Computed properties of LiVTiSe4 (Cm)

The starting structure is a calculated one, made by putting other elements into a structure from the Materials Project or the Crystallography Open Database and relaxing it with the learned potential PET-OMat.

Method
We optimised the atoms and lattice with plane-wave PBEsol in our DFT code, keeping the symmetry. We then ran the hybrid HSE06 (our DFT code) on the result. For comparison we relaxed it with the machine-learned potential MACE-MPA-0.

Computing times, on virtual CPUs of a shared AMD EPYC server
Method | k-points | One run
PBEsol (our DFT code) | 11×7×11 | 2.5 min on 2 CPUs
r2SCAN (VASP) | 11×7×11 | not given
MS-PBEl (VASP) | 11×7×11 | not given
HISS (our DFT code) | 6×4×6 | 2.2 min on 6 CPUs
HSE06 (our DFT code) | 10×7×10 | 3.7 min on 16 CPUs
HSE06 (VASP) | 6×4×6 | not given
MACE-MPA-0 | n/a | under 1 s on 1 CPU
PBEsol+DMFT (w2dynamics) | 10×6×10 | not given
One run is the wall time to compute the 7-atom cell from scratch, at fixed geometry with those k-points, plus any analysis of its bands, orbitals and charges, which differs between methods. DMFT's k-points and times are for primitive cells, which can have fewer atoms, and one run covers its bands and all the iterations of its loop.

HSE06 tends to make a metal's bands too wide and its moments too large, so a GGA is often nearer to measurement. Bulk LiVTiSe4 was computed with parallel spins. At its relaxed geometry under PBEsol, the lower of two antiparallel starts ends within 15 meV per magnetic atom, so the true order is left open.

Properties
Method | Formation energy (eV/atom) | Spin moment per atom (μB) | Volume per atom (Å³) | Bulk modulus (GPa)
PBEsol | −1.035 | 0.25 | 19.19 | 39
HSE06 | n/a | 0.29 | n/a | n/a
MACE-MPA-0 | −1.031 | n/a | 20.55 | 34

It has no band gap in PBEsol, and the states at the Fermi level are mainly V d, Ti d and Se p. It has none in HSE06 either. Dynamical mean-field theory (PBEsol+DMFT in w2dynamics; U = 3.7 eV and J = 0.57 eV on Ti d; U = 4.9 eV and J = 0.64 eV on V d; a static U of 3 eV on Se p) describes the paramagnet at 600 K. Such results depend on U and J, and some true Mott insulators stay metals. The paramagnet is a metal whose quasiparticles are damped, so its mass enhancement is rough. It has a mass enhancement of 2.8 and unscreened d moments of up to 1.6 μB.

Stability
At 0 K, PBEsol finds no imaginary vibration at the zone centre, though MACE-MPA-0 finds it unstable, with imaginary vibration in a supercell of 28 atoms (down to 56i cm⁻¹).

Structure
The crystal is monoclinic (Cm). Its primitive cell in JSON:
{"lattice_angstrom": [[0.0, 3.4684, 0.0], [-1.741, 0.0, 5.7998], [6.9592, -1.7342, -0.9338]], "species": ["Li", "Ti", "V", "Se", "Se", "Se", "Se"], "fractional": [[0.0025, 0.0992, 0.005], [0.2533, 0.3681, 0.5065], [0.7517, 0.8287, 0.5034], [0.129, 0.5708, 0.2581], [0.3659, 0.1239, 0.7318], [0.6377, 0.0663, 0.2753], [0.8774, 0.6355, 0.7548]]}